Relaxed structures: SiO2

One point defect at a time was put into SiO2: O vacancy (site 1 of 2); Si vacancy; H interstitial. The perfect cell has 36 atoms. Its lattice was held, and the atoms relaxed.

A neutral O vacancy (site 1 of 2) in SiO2 (I-4), 36-atom cell, relaxed in PBEsol (Quantum ESPRESSO):
35
Lattice="-8.7713 0 0 0 -8.7713 0 4.3857 -4.3857 7.5381" pbc="T T T"
O -2.065 -1.969 0.179
O -7.005 -4.46 0.84
Si -7.082 -6.066 1.084
Si -1.432 -6.01 1.079
O -1.658 -4.41 1.1
Si -7.226 -2.884 1.121
O 0.115 -6.45 1.329
Si -1.508 -2.837 1.429
O 0.065 -2.523 1.676
O -2.424 -6.666 2.176
O -6.15 -2.33 2.2
O -6.311 -6.342 2.486
O -2.315 -2.474 2.784
O -6.245 -8.76 3.428
Si -5.984 -10.345 3.626
O -2.478 -8.768 3.683
Si -2.779 -7.178 3.669
Si -5.911 -7.216 3.782
Si -2.868 -10.31 3.985
O -4.464 -10.556 4.142
O -4.335 -6.953 4.057
O 1.707 -10.94 4.68
O -1.873 -6.328 4.714
O 2.03 -6.795 5.104
O -2.204 -10.67 5.406
O 1.659 -4.383 6.074
Si 1.466 -11.551 6.164
Si -1.591 -5.852 6.241
Si 1.493 -5.96 6.383
O -1.815 -4.261 6.429
O -0.078 -6.289 6.636
Si -1.612 -11.44 6.701
O 0.001 -11.155 6.752
O 2.587 -10.932 7.141
O -2.653 -6.564 7.22

A neutral Si vacancy in SiO2 (I-4), 36-atom cell, relaxed in PBEsol (Quantum ESPRESSO):
35
Lattice="-8.7713 0 0 0 -8.7713 0 4.3857 -4.3857 7.5381" pbc="T T T"
O -6.658 -7.149 0.724
O -7.757 -4.61 0.789
O -2.045 -4.275 0.999
Si -1.38 -5.742 1.184
Si -7.426 -3.029 1.28
Si -1.676 -2.71 1.276
O -0.107 -2.375 1.574
O 0.197 -5.433 1.701
O -5.975 -6.473 1.828
O -1.969 -6.638 2.392
O -6.456 -2.687 2.55
O -2.446 -2.311 2.654
O -6.314 -8.823 3.163
Si -5.889 -7.259 3.323
O -4.315 -7.079 3.62
Si -6.048 -10.351 3.685
Si -2.717 -7.25 3.693
O -2.375 -8.818 3.903
O -4.49 -10.5 4.137
Si -2.867 -10.359 4.058
O 2.138 -6.568 4.624
O -2.217 -6.397 4.948
O 1.768 -10.608 4.968
O -2.219 -10.937 5.456
O 1.717 -4.294 5.939
Si 1.593 -5.917 6.035
Si 1.57 -11.488 6.313
O 0.064 -6.421 6.253
Si -1.508 -6.044 6.337
O -1.66 -4.457 6.523
Si -1.5 -11.643 6.763
O 0.062 -11.2 6.88
O 2.715 -11.002 7.376
O 2.36 -6.329 7.418
O -2.261 -6.867 7.513
